Relaxed structures: Fe2AlB2

The amount of C in Fe2AlB2 was varied, by putting it in place of one B atom in cells of 25 and 10 atoms. In each cell the atoms and the lattice relaxed.

C substituting for B in Fe2AlB2 (Cmmm), 10% C, spin-polarized, relaxed in PBEsol (VASP):
25
Lattice="2.8719 0 5.6029 -1.436 5.507 -2.8014 -5.7451 0 2.8021" pbc="T T T"
B -2.84 2.288 0.006
B -0.032 2.288 -0.005
C -1.436 3.164 0
Al -1.436 5.506 0
Fe -4.309 1.623 1.401
Fe -1.437 1.595 1.419
Fe -5.793 3.896 1.404
Fe -2.825 3.896 1.399
Fe -0.041 3.898 1.387
Al -2.875 0 2.81
B -2.875 2.27 2.811
B 0 2.264 2.802
B -4.315 3.248 2.793
B -1.43 3.245 2.833
Fe -4.318 1.614 4.197
Fe -1.427 1.614 4.208
Fe 1.437 1.595 4.184
Fe -2.873 3.904 4.203
Fe 0.041 3.898 4.217
Al -2.871 0 5.596
Al 0.001 0.004 5.613
B -2.871 2.27 5.594
B -4.315 3.245 5.572
B -1.43 3.248 5.613
Al -2.875 0.004 8.396

C substituting for B in Fe2AlB2 (Cmmm), 25% C, spin-polarized, relaxed in PBEsol (VASP):
10
Lattice="-2.8364 0.0001 2.8171 2.8364 -0.0001 2.8171 1.4181 5.5078 0" pbc="T T T"
Fe 1.419 1.599 1.398
Fe -0.001 3.905 1.408
Al -0.001 0 2.817
Al 2.837 0.007 2.817
B 0.038 2.293 2.817
B 2.799 2.29 2.817
B -1.419 3.233 2.817
C 1.419 3.199 2.817
Fe 1.419 1.599 4.237
Fe -0.001 3.905 4.227
